Relaxed structures: NbO2

The crystal structure of NbO2 was changed from I41/a to rutile or C2/m. The composition was held, and the atoms and the lattice relaxed within each structure's symmetry.

NbO2 (I41/a), relaxed in LDA (SIESTA):
{"group": "I4_1/a", "origin": 2, "cell": {"a": 13.522, "c": 5.975}, "sites": [["Nb", "16f", 0.112, 0.379, 0.9749], ["Nb", "16f", 0.124, 0.1186, 0.723], ["O", "16f", 0.014, 0.1284, 0.4779], ["O", "16f", 0.0298, 0.1219, 0.0099], ["O", "16f", 0.1242, 0.476, 0.2508], ["O", "16f", 0.1267, 0.4879, 0.7515]]}

NbO2 (C2/m), relaxed in LDA (SIESTA):
{"group": "C2/m", "cell": {"a": 13.079, "b": 3.85, "c": 6.685, "beta": 111.14}, "sites": [["Nb", "4i", 0.0926, 0, 0.1592], ["Nb", "4i", 0.1931, 0, 0.7727], ["O", "4i", 0.0579, 0, 0.8242], ["O", "4i", 0.1365, 0.5, 0.163], ["O", "4i", 0.1447, 0, 0.4852], ["O", "4i", 0.2363, 0.5, 0.85]]}
